Crystal record: B3As3N8 (Pm)

B3As3N8 was derived from B3V3N8 (Pm; itself made from Si3N4 by substitution) by replacing V by As.

How was it computed?
Structure relaxed by PBE in the program VASP. Relaxed separately: the machine-learned potential PET-OMat-S+D3(BJ).

Computing times, on virtual CPUs of a shared server
Method | k-points | One run
PBE (VASP) | 4×10×4 | 3.6 min on 1 CPU
PET-OMat-S+D3(BJ) | n/a | under 1 s on 1 CPU
One run is the wall time to compute the 14-atom cell from scratch, at fixed geometry with those k-points, plus any analysis of its bands, orbitals and charges, which differs between methods.

A machine-learned potential finds that this structure, once disturbed, distorts and gains at least 36 meV per atom.

Where are the atoms?
data_B3As3N8
_symmetry_space_group_name_H-M 'Pm'
_symmetry_Int_Tables_number 6
_cell_length_a 7.232
_cell_length_b 2.812
_cell_length_c 7.689
_cell_angle_alpha 90
_cell_angle_beta 116.05
_cell_angle_gamma 90
loop_
_atom_site_label
_atom_site_fract_x
_atom_site_fract_y
_atom_site_fract_z
B1 0.1418 0.5 0.7524
B2 0.8238 0 0.7149
B3 0.575 0.5 0.8144
N1 0.6693 0 0.3186
N2 0.3276 0.5 0.6859
N3 0.3488 0 0.3491
N4 0.26 0.5 0.9914
N5 0.9932 0.5 0.2468
N6 0.0229 0 0.7078
N7 0.7306 0.5 0.7305
N8 0.6042 0 0.9405
As1 0.4158 0 0.1193
As2 0.2701 0.5 0.4396
As3 0.817 0 0.1888

What does the calculation predict?
Property | Method and value
Band gap (eV) | PBE gives 0.92
Formation energy (eV/atom) | PBE gives 0.195, PET-OMat-S+D3(BJ) gives 0.059
Volume per atom (Å³) | PBE gives 10.03, PET-OMat-S+D3(BJ) gives 9.80
Harmonic-mean electron mass (m_e) | PBE gives 0.388

In PBE the gap is direct; the valence edge is mainly N p; the conduction edge is mainly N p, N s and As s. In GPAW, PBE gives a formation energy of 0.243 eV/atom.

What is known of its stability?
At 0 K, PET-OMat-S+D3(BJ) finds it unstable, with imaginary vibration at the zone centre (down to 86i cm⁻¹). In PBE it is unstable against its elements.